Relaxed structures: Ta2O5

One point defect at a time was put into Ta2O5: O vacancy (site 3 of 3); Ta vacancy; O interstitial. The perfect cell has 28 atoms. Its lattice was held, and the atoms relaxed.

A neutral O vacancy (site 3 of 3) in Ta2O5 (Cmmm), 28-atom cell, relaxed in PBEsol (Quantum ESPRESSO):
{"group": "C2/m", "cell": {"a": 13.564, "b": 7.726, "c": 8.693, "beta": 121.97}, "sites": [["O", "2b", 0, 0.5, 0], ["O", "4i", 0.0154, 0, 0.665], ["O", "4i", 0.0155, 0.5, 0.659], ["O", "4i", 0.2402, 0.5, 0.8505], ["O", "4i", 0.2431, 0, 0.8367], ["O", "4i", 0.2474, 0, 0.4932], ["O", "8j", 0.1012, 0.2469, 0.9322], ["O", "8j", 0.1352, 0.2504, 0.5734], ["Ta", "4i", 0.0968, 0, 0.9322], ["Ta", "4i", 0.1112, 0.5, 0.9316], ["Ta", "4i", 0.1402, 0.5, 0.5757], ["Ta", "4i", 0.1411, 0, 0.5738]]}

A neutral Ta vacancy in Ta2O5 (Cmmm), 28-atom cell, spin-polarized, relaxed in PBEsol (Quantum ESPRESSO):
27
Lattice="0 -7.7263 0 1.973 -3.8632 6.4888 -7.6893 3.8632 0.0599" pbc="T T T"
O -1.002 -0.026 0.717
O -4.85 -3.879 0.871
O -4.77 0.016 0.977
Ta -6.736 -3.902 1.141
O -2.874 -5.79 1.337
Ta -2.837 -3.869 1.368
O -0.954 -3.829 1.418
O -2.919 -1.919 1.405
Ta -6.76 -0.015 1.43
Ta -2.891 -0.007 1.378
O -6.768 -2.002 1.48
O -6.742 1.992 1.676
O -2.632 -7.678 3.267
O -3.18 -3.849 3.31
O -6.534 -0.163 3.399
O 0.969 -7.541 3.478
O 1.125 -6.624 4.251
O 0.93 -9.48 5.001
Ta 0.909 -3.483 5.124
Ta -2.677 -7.679 5.189
O -2.952 -5.77 5.243
Ta -3 -3.82 5.199
O -2.84 -1.883 5.211
O -0.973 -3.865 5.625
O -4.807 -7.768 5.684
O -0.929 -7.607 5.825
O -4.743 -3.749 5.946
